Orthorhombic Pb2In2O5 from first principles

This crystal was derived from Sr2In2O5 (Ima2) by replacing Sr by Pb.

How was it computed?
VASP relaxed the cell in PBE, with PBE PAW potentials (O, In_d, Pb_d), a 520 eV cutoff, Gaussian smearing of 0.02 eV. That geometry also served for the hybrid HSE06@PBE (GPAW). A copy was also relaxed with the machine-learned potential SevenNet-l3i5.

Computing times, on virtual CPUs of a shared server
Method | k-points | One run
PBE (VASP) | 4×4×4 | not given
r2SCAN (GPAW) | 4×4×4 | 52 min on 8 CPUs
HSE06@PBE (GPAW) | 2×2×2 | 7.6 min on 6 CPUs
SevenNet-l3i5 | n/a | 1.1 s on 1 CPU
One run is the wall time to compute the 18-atom cell from scratch, at fixed geometry with those k-points, plus any analysis of its bands, orbitals and charges, which differs between methods.

Spin-orbit coupling is left out of the properties listed below, though the crystal holds Pb.

Where are the atoms?
The crystal is orthorhombic (Ima2). Its primitive cell in POSCAR format:
Pb2In2O5
1.0
-6.0187 0 0
0 -6.2696 0
-3.0094 -3.1348 8.0543
O Pb In
10 4 4
Direct
0.1381 0.6259 0.5
0.6381 0.3741 0.5
0.3082 0.2895 0.2786
0.5868 0.7105 0.7214
0.8082 0.932 0.2786
0.0868 0.068 0.7214
0.2362 0.2767 0.9848
0.221 0.7233 0.0152
0.721 0.7614 0.0152
0.7362 0.2386 0.9848
0.6584 0.0673 0.7822
0.4405 0.9327 0.2178
0.1584 0.6506 0.7822
0.9405 0.3494 0.2178
0.0105 0 0
0.5105 0.5 0
0.2943 0.3265 0.5
0.7943 0.6735 0.5

What does the calculation predict?
Method | Band gap (eV) | Formation energy (eV/atom) | Volume per atom (Å³) | Bulk modulus (GPa)
PBE | 1.35 | −1.259 | 16.88 | n/a
HSE06@PBE | 2.37 | n/a | n/a | n/a
SevenNet-l3i5 | n/a | −1.269 | 16.83 | 66

In PBE the gap is direct; the valence edge is mainly O p and Pb s; the conduction edge is mainly In s, O p and Pb p.

What is known of its stability?
At 0 K, SevenNet-l3i5 finds no imaginary vibration in a supercell of 72 atoms.